Relaxed structures: AlN

In AlN, one Al atom in 24 was replaced by Ga or Sn. All runs used one cell of 48 atoms, in which the atoms and the lattice relaxed.

Ga substituting for Al in AlN (P63mc), 1 in 24, relaxed in r2SCAN (VASP):
{"group": "R3", "cell": {"a": 10.766, "c": 14.959}, "sites": [["Al", "3a", 0, 0, 0.3337], ["Al", "3a", 0, 0, 0.6669], ["Al", "9b", 0, 0.833, 0.1676], ["Al", "9b", 0.0001, 0.8327, 0.8328], ["Al", "9b", 0.0001, 0.4999, 0.0003], ["Al", "9b", 0.0001, 0.3335, 0.5003], ["Al", "9b", 0.0008, 0.5004, 0.3333], ["Al", "9b", 0.1666, 0.1665, 0.5003], ["Al", "9b", 0.1671, 0.3342, 0.0004], ["Ga", "3a", 0, 0, 0.9997], ["N", "3a", 0, 0, 0.2065], ["N", "3a", 0, 0, 0.5398], ["N", "3a", 0, 0, 0.8691], ["N", "9b", 0.0002, 0.3334, 0.7065], ["N", "9b", 0.0003, 0.5001, 0.5402], ["N", "9b", 0.0004, 0.8339, 0.3732], ["N", "9b", 0.1623, 0.6668, 0.7077], ["N", "9b", 0.1665, 0.3335, 0.2067], ["N", "9b", 0.1667, 0.8332, 0.5396], ["N", "9b", 0.1668, 0.1665, 0.706]]}

Ga substituting for Al in AlN (P63mc), 1 in 24, relaxed in LDA (VASP):
{"group": "R3", "cell": {"a": 10.728, "c": 14.89}, "sites": [["Al", "3a", 0, 0, 0.1671], ["Al", "3a", 0, 0, 0.5003], ["Al", "9b", 0, 0.8331, 0.0009], ["Al", "9b", 0, 0.3335, 0.3337], ["Al", "9b", 0.0001, 0.4999, 0.8337], ["Al", "9b", 0.0001, 0.8327, 0.6662], ["Al", "9b", 0.0006, 0.5002, 0.1667], ["Al", "9b", 0.1666, 0.1666, 0.3337], ["Al", "9b", 0.1669, 0.334, 0.8338], ["Ga", "3a", 0, 0, 0.833], ["N", "3a", 0, 0, 0.0399], ["N", "3a", 0, 0, 0.3731], ["N", "3a", 0, 0, 0.7029], ["N", "9b", 0.0002, 0.3334, 0.5398], ["N", "9b", 0.0003, 0.5001, 0.3734], ["N", "9b", 0.0003, 0.8337, 0.2065], ["N", "9b", 0.1632, 0.6668, 0.5408], ["N", "9b", 0.1665, 0.3335, 0.0399], ["N", "9b", 0.1667, 0.8332, 0.3729], ["N", "9b", 0.1667, 0.6669, 0.2059]]}

Sn substituting for Al in AlN (P63mc), 1 in 24, spin-polarized, relaxed in r2SCAN (VASP):
{"group": "R3", "cell": {"a": 10.819, "c": 15.102}, "sites": [["Al", "3a", 0, 0, 0.1672], ["Al", "3a", 0, 0, 0.5012], ["Al", "9b", 0.0001, 0.8302, 0.0046], ["Al", "9b", 0.0004, 0.8305, 0.6614], ["Al", "9b", 0.0005, 0.4989, 0.8334], ["Al", "9b", 0.0006, 0.3324, 0.6673], ["Al", "9b", 0.0033, 0.5024, 0.1654], ["Al", "9b", 0.1662, 0.1657, 0.334], ["Al", "9b", 0.1683, 0.8312, 0.8352], ["N", "3a", 0, 0, 0.0396], ["N", "3a", 0, 0, 0.3736], ["N", "3a", 0, 0, 0.6839], ["N", "9b", 0.0016, 0.3338, 0.5406], ["N", "9b", 0.002, 0.8364, 0.2068], ["N", "9b", 0.0023, 0.5012, 0.3757], ["N", "9b", 0.1488, 0.6672, 0.5474], ["N", "9b", 0.1651, 0.3344, 0.041], ["N", "9b", 0.1664, 0.8321, 0.3722], ["N", "9b", 0.1665, 0.6684, 0.2028], ["Sn", "3a", 0, 0, 0.8309]]}

Sn substituting for Al in AlN (P63mc), 1 in 24, spin-polarized, relaxed in LDA (VASP):
{"group": "R3", "cell": {"a": 10.782, "c": 15.025}, "sites": [["Al", "3a", 0, 0, 0.167], ["Al", "3a", 0, 0, 0.5009], ["Al", "9b", 0.0001, 0.8302, 0.0045], ["Al", "9b", 0.0004, 0.4989, 0.8335], ["Al", "9b", 0.0005, 0.8304, 0.6617], ["Al", "9b", 0.0006, 0.3324, 0.6674], ["Al", "9b", 0.0035, 0.5023, 0.1654], ["Al", "9b", 0.1663, 0.1658, 0.3339], ["Al", "9b", 0.1685, 0.8312, 0.8352], ["N", "3a", 0, 0, 0.0393], ["N", "3a", 0, 0, 0.3733], ["N", "3a", 0, 0, 0.6861], ["N", "9b", 0.0015, 0.3338, 0.5405], ["N", "9b", 0.0022, 0.8364, 0.2066], ["N", "9b", 0.0022, 0.501, 0.3756], ["N", "9b", 0.1486, 0.6673, 0.547], ["N", "9b", 0.1652, 0.3345, 0.0409], ["N", "9b", 0.1663, 0.8321, 0.3722], ["N", "9b", 0.167, 0.6684, 0.203], ["Sn", "3a", 0, 0, 0.8312]]}
